Relaxed structures: Te

Films of Te with (10-11) faces were cut to different thicknesses. Each has the bulk's composition, and bare surfaces. The in-plane lattice was held at the bulk's, and all atoms relaxed.

The (10-11) surface of Te (P3121), 5.3 Å film, relaxed in PBEsol (GPAW) (doubtful):
5
Lattice="7.3395 -0.0011 0 -1.257 4.1086 0 0 0 19.0289" pbc="T T F"
Te 5.263 2.315 6.541
Te 5.77 2.471 9.086
Te 1.135 1.055 9.514
Te 2.584 3.743 9.943
Te 3.091 3.898 12.488
